Relaxed structures: YZr2Rh4Zn

In YZr2Rh4Zn, every Rh atom was replaced by Co or Au. Each began in the structure of YZr2Rh4Zn, and the atoms and the lattice relaxed within its symmetry.

YZr2Co4Zn (R-3m), spin-polarized, relaxed in PBEsol (VASP):
{"group": "R-3m", "cell": {"a": 4.341, "c": 21.925}, "sites": [["Co", "6c", 0, 0, 0.1254], ["Co", "6c", 0, 0, 0.3812], ["Y", "3a", 0, 0, 0], ["Zn", "3b", 0, 0, 0.5], ["Zr", "6c", 0, 0, 0.2406]]}

YZr2Au4Zn (R-3m), unstable to distortion according to a learned potential, relaxed in PBEsol (VASP):
{"group": "R-3m", "cell": {"a": 4.702, "c": 24.285}, "sites": [["Au", "6c", 0, 0, 0.1236], ["Au", "6c", 0, 0, 0.3888], ["Y", "3a", 0, 0, 0], ["Zn", "3b", 0, 0, 0.5], ["Zr", "6c", 0, 0, 0.2411]]}

YZr2Au4Zn (R-3m), held on the lattice of YZr2Rh4Zn, relaxed in r2SCAN (VASP):
{"group": "R-3m", "cell": {"a": 4.56, "c": 22.844}, "sites": [["Au", "6c", 0, 0, 0.1262], ["Au", "6c", 0, 0, 0.3849], ["Y", "3a", 0, 0, 0], ["Zn", "3b", 0, 0, 0.5], ["Zr", "6c", 0, 0, 0.2458]]}

YZr2Au4Zn (R-3m), held on the lattice of YZr2Rh4Zn, relaxed in PBEsol (VASP):
{"group": "R-3m", "cell": {"a": 4.527, "c": 22.625}, "sites": [["Au", "6c", 0, 0, 0.1269], ["Au", "6c", 0, 0, 0.3843], ["Y", "3a", 0, 0, 0], ["Zn", "3b", 0, 0, 0.5], ["Zr", "6c", 0, 0, 0.2469]]}
